Magnetic moments of VIr3B4 (P63/m)

The starting structure is that of ZrIr3B4 (P63/m), with Zr replaced by V.

VASP relaxed the atoms and the lattice in PBE, with PBE PAW potentials (B, V_pv, Ir), a 520 eV cutoff, Gaussian smearing of 0.1 eV and 4×4×8 k-points along the computed cell's own vectors. The spins are collinear and spin–orbit coupling is left out, so no moment has an orbital part. An atom's moment is the part within a sphere round it, so the atoms' moments needn't add up to the cell's. In a test, such moments on V to Ni lay typically 0.2 to 0.4 μB from measured ordered moments. In a test, a search of spin orders like the one below ended with antiparallel spins for three in four known antiferromagnets, and with parallel ones for seven in eight ferromagnets.

Computing times, on virtual CPUs of a shared Intel Xeon server
Method | k-points | Work | Runs | Total CPU time
PBE (VASP) | 4×4×8 | 1 cell of 16 atoms, relaxed | 3 | 15 min
A total includes any relaxation, mostly from another method's geometry, and further runs for band edges, spin states, other properties or references, whose cells and meshes can differ.

The PBE formation energy is against the pure elements, each relaxed by the same method, and has no fitted corrections. In a test on known compounds, such values lay typically 0.05 eV per atom from measured enthalpies, and over 0.18 in one case of ten. It doesn't show whether the crystal is stable against other compounds.

Property | Method and value
Net spin moment of the 16-atom cell | PBE gives 3.43 μB
Formation energy | PBE gives −0.276 eV/atom
Volume | PBE gives 10.50 Å³ per atom

In PBE the state given has parallel spins, and no gap or one of under 0.1 eV. Its spins started with sizes of 2.5 μB on V. The crystal was first relaxed from a start with parallel spins, and one other pattern of signs was then tried at that geometry. The first state is the one given. The other had antiparallel spins that cancel, and lay 39 meV per atom of V above it. An order that wasn't tried may lie lower. The relaxation kept the symmetry of the atoms and their starting spins. Any distortions of under 0.02 Å were then averaged out.

The crystal is hexagonal (P63/m). Its 16-atom cell in extended XYZ format, in Å:
16
Lattice="7.4551 0 0 -3.7276 6.4563 0 0 0 3.4903" pbc="T T T"
B 5.102 3.539 0.873
B 1.84 2.649 0.873
B 4.241 0.269 0.873
B -1.374 2.918 2.618
B 1.888 3.807 2.618
B -0.514 6.188 2.618
B 0 0 0
B 0 0 1.745
V 3.728 2.152 2.618
V 0 4.304 0.873
Ir 3.127 4.317 0.873
Ir 2.153 0.549 0.873
Ir 5.903 1.59 0.873
Ir 0.601 2.139 2.618
Ir 1.574 5.907 2.618
Ir -2.176 4.866 2.618

Spin moments in μB, in the same order of atoms:
PBE: −0.01 −0.01 −0.01 −0.01 −0.01 −0.01 0.02 0.02 1.46 1.46 0.04 0.04 0.04 0.04 0.04 0.04